InGa5B2Sb8 (R3m)

InGa5B2Sb8 was built from InGa5B2As8 (R3m; itself made from GaAs by substitution) by replacing As by Sb.

How was it computed?
VASP relaxed the cell in r2SCAN, with PBE PAW potentials (B, Ga_d, In_d, Sb), a 520 eV cutoff, Gaussian smearing of 0.02 eV. A copy was also relaxed with PBEsol (VASP) and the machine-learned potential PET-OMat-S.

Computing times, on virtual CPUs of a shared Intel Xeon server
Method | k-points | One run
r2SCAN (VASP) | 7×7×7 | 3.9 min on 16 CPUs
PBEsol (VASP) | 7×7×7 | 4.7 min on 8 CPUs
PET-OMat-S | n/a | under 1 s on 1 CPU
One run is the wall time to compute the 16-atom cell from scratch, at fixed geometry with those k-points, plus any analysis of its bands, orbitals and charges, which differs between methods.

Where are the atoms?
The crystal is trigonal (R3m). Its primitive cell in POSCAR format:
InGa5B2Sb8
1.0
2.1121 3.6582 0
-2.1121 3.6582 0
0 -2.4388 27.8707
B Ga Sb In
2 5 8 1
Direct
0.3767 0.3767 0.13
0.2501 0.2501 0.7504
0.7486 0.7486 0.2458
0.1247 0.1247 0.3742
0.5009 0.5009 0.5027
0.8771 0.8771 0.6312
0.6221 0.6221 0.8662
0.0353 0.0353 0.1059
0.4041 0.4041 0.2122
0.7802 0.7802 0.3405
0.1564 0.1564 0.4691
0.5325 0.5325 0.5976
0.9087 0.9087 0.7262
0.2775 0.2775 0.8326
0.6535 0.6535 0.9605
0.0016 0.0016 0.0048

What does the calculation predict?
Method | Formation energy (eV/atom) | Volume per atom (Å³) | Bulk modulus (GPa)
r2SCAN | 0.052 | 26.92 | n/a
PBEsol | 0.150 | 26.51 | n/a
PET-OMat-S | 0.133 | 27.74 | 50

It has no band gap in r2SCAN. mBJ in the program VASP has no result, as it failed a test of convergence.

What is known of its stability?
At 0 K, PET-OMat-S finds no imaginary vibration in a supercell of 64 atoms. In r2SCAN it is unstable against its elements.